Relaxed structures: Sr3Ti2SnO9

In Sr3Ti2SnO9, one Ti atom in 4 was replaced by Fe, Zr or Hf. All runs used one cell of 30 atoms, in which the atoms and the lattice relaxed.

Sr3Ti2SnO9 (P-3m1), relaxed in r2SCAN (our DFT code):
{"group": "P-3m1", "cell": {"a": 5.596, "c": 6.862}, "sites": [["O", "3e", 0, 0.5, 0], ["O", "6i", 0.1701, 0.3402, 0.6727], ["Sn", "1b", 0, 0, 0.5], ["Sr", "1a", 0, 0, 0], ["Sr", "2d", "1/3", "2/3", 0.328], ["Ti", "2d", "1/3", "2/3", 0.8367]]}

Sr3Ti2SnO9 (P-3m1), relaxed in r2SCAN+rVV10 (our DFT code):
{"group": "P-3m1", "cell": {"a": 5.581, "c": 6.844}, "sites": [["O", "3e", 0, 0.5, 0], ["O", "6i", 0.1701, 0.3402, 0.3273], ["Sn", "1b", 0, 0, 0.5], ["Sr", "1a", 0, 0, 0], ["Sr", "2d", "1/3", "2/3", 0.6714], ["Ti", "2d", "1/3", "2/3", 0.1631]]}

Fe substituting for Ti in Sr3Ti2SnO9 (P-3m1), 1 in 4, spin-polarized, relaxed in r2SCAN (our DFT code):
30
Lattice="5.5787 0 0 -2.7894 4.8313 0 0 0 13.7007" pbc="T T T"
Sr 0 0 0.03
O -1.385 2.421 0.01
O 1.385 2.421 0.01
O 0 4.82 0.01
Fe 0 3.221 1.119
Sr 2.789 1.61 2.224
O 0 1.652 2.217
O -1.359 4.005 2.217
O 1.359 4.005 2.217
Sn 0 0 3.42
O 1.422 0.821 4.597
O 4.156 0.821 4.597
Sr 0 3.221 4.58
O 2.789 3.189 4.597
Ti 2.789 1.61 5.735
Sr 0 0 6.849
O 2.789 0 6.844
O -1.395 2.415 6.844
O 1.395 2.415 6.844
Ti 0 3.221 7.975
O 0 1.641 9.09
Sr 2.789 1.61 9.114
O -1.369 4.011 9.09
O 1.369 4.011 9.09
Sn 0 0 10.282
O 1.426 0.824 11.466
O 4.152 0.824 11.466
Sr 0 3.221 11.511
O 2.789 3.184 11.466
Ti 2.789 1.61 12.6

Fe substituting for Ti in Sr3Ti2SnO9 (P-3m1), 1 in 4, spin-polarized, relaxed in PBEsol (our DFT code):
30
Lattice="5.5554 0 0 -2.7777 4.8111 0 0 0 13.6476" pbc="T T T"
Sr 0 0 0.033
O -1.372 2.415 0.021
O 1.372 2.415 0.021
O 0 4.792 0.021
Fe 0 3.207 1.105
Sr 2.778 1.604 2.213
O 0 1.658 2.191
O -1.342 3.982 2.191
O 1.342 3.982 2.191
Sn 0 0 3.394
O 1.418 0.819 4.577
O 4.137 0.819 4.577
Sr 0 3.207 4.553
O 2.778 3.173 4.577
Ti 2.778 1.604 5.711
Sr 0 0 6.82
O 2.778 0.001 6.816
O 1.389 2.405 6.816
O 4.166 2.405 6.816
Ti 0 3.207 7.94
O 0 1.636 9.053
Sr 2.778 1.604 9.07
O -1.361 3.993 9.053
O 1.361 3.993 9.053
Sn 0 0 10.249
O 1.423 0.822 11.438
O 4.132 0.822 11.438
O 2.778 3.168 11.438
Sr 0 3.207 11.478
Ti 2.778 1.604 12.566

Fe substituting for Ti in Sr3Ti2SnO9 (P-3m1), 1 in 4, spin-polarized, relaxed in r2SCAN+rVV10 (our DFT code):
30
Lattice="5.5642 0 0 -2.7821 4.8188 0 0 0 13.6617" pbc="T T T"
Sr 0 0 0.027
O -1.382 2.415 0.012
O 1.382 2.415 0.012
O 0 4.808 0.012
Fe 0 3.213 1.114
O 0 1.648 2.211
Sr 2.782 1.606 2.216
O -1.354 3.995 2.211
O 1.354 3.995 2.211
Sn 0 0 3.409
O 1.419 0.819 4.584
O 4.146 0.819 4.584
Sr 0 3.213 4.562
O 2.782 3.181 4.584
Ti 2.782 1.606 5.717
Sr 0 0 6.83
O 2.782 0.001 6.826
O 1.392 2.409 6.826
O 4.173 2.409 6.826
Ti 0 3.213 7.951
O 0 1.637 9.066
Sr 2.782 1.606 9.083
O -1.364 4 9.066
O 1.365 4 9.066
Sn 0 0 10.254
O 1.422 0.821 11.436
O 4.142 0.821 11.436
O 2.782 3.176 11.436
Sr 0 3.213 11.47
Ti 2.782 1.606 12.565

Fe substituting for Ti in Sr3Ti2SnO9 (P-3m1), 1 in 4, spin-polarized, relaxed in HSE06 (VASP):
30
Lattice="5.5723 0 0 -2.7862 4.8258 0 0 0 13.721" pbc="T T T"
Sr 0 0 0.027
O 2.786 0.001 0
O 1.394 2.412 0
O 4.178 2.412 0
Fe 0 3.217 1.107
O 0 1.641 2.228
Sr 2.786 1.609 2.215
O -1.365 4.005 2.228
O 1.365 4.005 2.228
Sn 0 0 3.447
O 1.423 0.821 4.616
O 4.149 0.821 4.616
Sr 0 3.217 4.601
O 2.786 3.183 4.616
Ti 2.786 1.609 5.753
Sr 0 0 6.867
O 2.786 0.001 6.857
O 1.394 2.413 6.857
O 4.179 2.413 6.857
Ti 0 3.217 7.99
O 0 1.641 9.098
Sr 2.786 1.609 9.126
O -1.365 4.005 9.098
O 1.365 4.005 9.098
Sn 0 0 10.292
O 1.426 0.823 11.473
O 4.146 0.823 11.473
Sr 0 3.217 11.526
O 2.786 3.179 11.473
Ti 2.786 1.609 12.606

Zr substituting for Ti in Sr3Ti2SnO9 (P-3m1), 1 in 4, relaxed in r2SCAN (our DFT code):
30
Lattice="5.6503 0 0 -2.8252 4.8933 0 0 0 13.8719" pbc="T T T"
Zr 0 3.262 1.129
O 0 1.619 2.347
O -1.423 4.084 2.347
O 1.423 4.084 2.347
Sr 2.825 1.631 2.354
Sn 0 0 3.543
O 1.446 0.835 4.719
O 4.204 0.835 4.719
O 2.825 3.223 4.719
Sr 0 3.262 4.73
Ti 2.825 1.631 5.837
Sr 0 0 6.959
O -1.411 2.448 6.954
O 1.411 2.448 6.954
O 0 4.891 6.954
Ti 0 3.262 8.068
Sr 2.825 1.631 9.204
O 0 1.668 9.191
O -1.381 4.06 9.191
O 1.381 4.06 9.191
Sn 0 0 10.37
O 1.437 0.83 11.546
O 4.213 0.83 11.546
O 2.825 3.234 11.546
Sr 0 3.262 11.503
Ti 2.825 1.631 12.673
Sr 0 0 13.786
O 2.825 0.052 13.798
O 1.458 2.421 13.798
O 4.193 2.421 13.798

Zr substituting for Ti in Sr3Ti2SnO9 (P-3m1), 1 in 4, relaxed in PBEsol (our DFT code):
30
Lattice="5.6337 0 0 -2.8168 4.8789 0 0 0 13.8345" pbc="T T T"
Zr 0 3.253 1.122
O 0 1.618 2.337
Sr 2.817 1.626 2.341
O -1.416 4.07 2.337
O 1.416 4.07 2.337
Sn 0 0 3.534
O 1.444 0.834 4.713
O 4.19 0.834 4.713
O 2.817 3.211 4.713
Sr 0 3.253 4.72
Ti 2.817 1.626 5.824
Sr 0 0 6.94
O -1.407 2.44 6.936
O 1.407 2.44 6.936
O 0 4.877 6.936
Ti 0 3.253 8.041
Sr 2.817 1.626 9.173
O 0 1.666 9.163
O -1.374 4.046 9.163
O 1.374 4.046 9.163
Sn 0 0 10.341
O 1.435 0.829 11.52
O 4.198 0.829 11.52
O 2.817 3.221 11.52
Sr 0 3.253 11.473
Ti 2.817 1.626 12.639
Sr 0 0 13.747
O 2.817 0.052 13.761
O 1.454 2.413 13.761
O 4.18 2.413 13.761

Zr substituting for Ti in Sr3Ti2SnO9 (P-3m1), 1 in 4, relaxed in r2SCAN+rVV10 (our DFT code):
30
Lattice="5.6355 0 0 -2.8178 4.8805 0 0 0 13.8351" pbc="T T T"
Zr 0 3.254 1.125
O 0 1.615 2.341
Sr 2.818 1.627 2.35
O -1.419 4.073 2.341
O 1.419 4.073 2.341
Sn 0 0 3.536
O 1.443 0.833 4.706
O 4.193 0.833 4.706
O 2.818 3.215 4.706
Sr 0 3.254 4.714
Ti 2.818 1.627 5.823
Sr 0 0 6.941
O -1.407 2.441 6.935
O 1.407 2.441 6.935
O 0 4.879 6.935
Ti 0 3.254 8.046
Sr 2.818 1.627 9.182
O 0 1.663 9.167
O -1.377 4.049 9.167
O 1.377 4.049 9.167
Sn 0 0 10.342
O 1.434 0.828 11.514
O 4.202 0.828 11.514
O 2.818 3.225 11.514
Sr 0 3.254 11.475
Ti 2.818 1.627 12.638
Sr 0 0 13.755
O 2.818 0.052 13.76
O 1.454 2.414 13.76
O 4.181 2.414 13.76

Zr substituting for Ti in Sr3Ti2SnO9 (P-3m1), 1 in 4, relaxed in HSE06 (our DFT code):
30
Lattice="5.6354 0 0 -2.8177 4.8804 0 0 0 13.839" pbc="T T T"
Zr 0 3.254 1.126
O 0 1.616 2.341
Sr 2.818 1.627 2.349
O -1.418 4.072 2.341
O 1.418 4.072 2.341
Sn 0 0 3.535
O 1.444 0.834 4.71
O 4.191 0.834 4.71
O 2.818 3.213 4.71
Sr 0 3.254 4.721
Ti 2.818 1.627 5.823
Sr 0 0 6.943
O -1.407 2.441 6.938
O 1.407 2.441 6.938
O 0 4.878 6.938
Ti 0 3.254 8.049
Sr 2.818 1.627 9.181
O 0 1.665 9.168
O -1.375 4.048 9.168
O 1.375 4.048 9.168
Sn 0 0 10.345
O 1.435 0.828 11.52
O 4.201 0.828 11.52
O 2.818 3.224 11.52
Sr 0 3.254 11.475
Ti 2.818 1.627 12.645
Sr 0 0 13.749
O 2.818 0.053 13.764
O 1.454 2.414 13.764
O 4.181 2.414 13.764

Hf substituting for Ti in Sr3Ti2SnO9 (P-3m1), 1 in 4, relaxed in r2SCAN (our DFT code):
30
Lattice="5.6446 0 0 -2.8223 4.8884 0 0 0 13.8505" pbc="T T T"
Hf 0 3.259 1.128
O 0 1.622 2.333
Sr 2.822 1.629 2.343
O -1.418 4.078 2.333
O 1.418 4.078 2.333
Sn 0 0 3.527
O 1.444 0.834 4.704
O 4.201 0.834 4.704
O 2.822 3.221 4.704
Sr 0 3.259 4.718
Ti 2.822 1.629 5.823
Sr 0 0 6.945
O -1.41 2.445 6.941
O 1.41 2.445 6.941
O 0 4.886 6.941
Ti 0 3.259 8.056
Sr 2.822 1.629 9.192
O 0 1.666 9.179
O -1.38 4.056 9.179
O 1.38 4.056 9.179
Sn 0 0 10.359
O 1.437 0.829 11.535
O 4.208 0.829 11.535
O 2.822 3.229 11.535
Sr 0 3.259 11.493
Ti 2.822 1.629 12.664
Sr 0 0 13.775
O 2.822 0.046 13.786
O 1.451 2.421 13.786
O 4.193 2.421 13.786

Hf substituting for Ti in Sr3Ti2SnO9 (P-3m1), 1 in 4, relaxed in PBEsol (our DFT code):
30
Lattice="5.6291 0 0 -2.8145 4.8749 0 0 0 13.8167" pbc="T T T"
Hf 0 3.25 1.12
O 0 1.62 2.325
Sr 2.815 1.625 2.332
O -1.412 4.065 2.325
O 1.412 4.065 2.325
Sn 0 0 3.521
O 1.442 0.833 4.701
O 4.187 0.833 4.701
Sr 0 3.25 4.711
O 2.815 3.21 4.701
Ti 2.815 1.625 5.812
Sr 0 0 6.929
O -1.406 2.438 6.925
O 1.406 2.438 6.925
O 0 4.873 6.925
Ti 0 3.25 8.031
Sr 2.815 1.625 9.164
O 0 1.664 9.153
O -1.373 4.043 9.153
O 1.373 4.043 9.153
Sn 0 0 10.332
O 1.435 0.829 11.511
O 4.194 0.829 11.511
Sr 0 3.25 11.463
O 2.815 3.218 11.511
Ti 2.815 1.625 12.632
Sr 0 0 13.738
O 2.815 0.047 13.752
O 1.448 2.414 13.752
O 4.181 2.414 13.752

Hf substituting for Ti in Sr3Ti2SnO9 (P-3m1), 1 in 4, relaxed in r2SCAN+rVV10 (our DFT code):
30
Lattice="5.6295 0 0 -2.8148 4.8753 0 0 0 13.8131" pbc="T T T"
Hf 0 3.25 1.123
O 0 1.617 2.328
Sr 2.815 1.625 2.331
O -1.414 4.067 2.328
O 1.414 4.067 2.328
Sn 0 0 3.519
O 1.44 0.831 4.693
O 4.189 0.831 4.693
O 2.815 3.212 4.693
Sr 0 3.25 4.699
Ti 2.815 1.625 5.807
Sr 0 0 6.927
O -1.406 2.439 6.923
O 1.406 2.439 6.923
O 0 4.874 6.923
Ti 0 3.25 8.032
Sr 2.815 1.625 9.167
O 0 1.661 9.155
O -1.376 4.045 9.155
O 1.376 4.045 9.155
Sn 0 0 10.33
O 1.433 0.827 11.504
O 4.197 0.827 11.504
O 2.815 3.221 11.504
Sr 0 3.25 11.46
Ti 2.815 1.625 12.628
Sr 0 0 13.741
O 2.815 0.047 13.75
O 1.448 2.414 13.75
O 4.182 2.414 13.75

Hf substituting for Ti in Sr3Ti2SnO9 (P-3m1), 1 in 4, relaxed in HSE06 (our DFT code):
30
Lattice="5.6322 0 0 -2.8161 4.8776 0 0 0 13.8256" pbc="T T T"
Hf 0 3.252 1.125
O 0 1.617 2.332
Sr 2.816 1.626 2.345
O -1.415 4.069 2.332
O 1.415 4.069 2.332
Sn 0 0 3.524
O 1.443 0.833 4.701
O 4.189 0.833 4.701
O 2.816 3.212 4.701
Sr 0 3.252 4.714
Ti 2.816 1.626 5.815
Sr 0 0 6.934
O -1.406 2.44 6.929
O 1.406 2.44 6.929
O 0 4.876 6.929
Ti 0 3.252 8.041
Sr 2.816 1.626 9.175
O 0 1.664 9.16
O -1.375 4.046 9.16
O 1.375 4.046 9.16
Sn 0 0 10.338
O 1.435 0.828 11.512
O 4.198 0.828 11.512
O 2.816 3.221 11.512
Sr 0 3.252 11.469
Ti 2.816 1.626 12.64
Sr 0 0 13.743
O 2.816 0.049 13.756
O 1.45 2.414 13.756
O 4.182 2.414 13.756
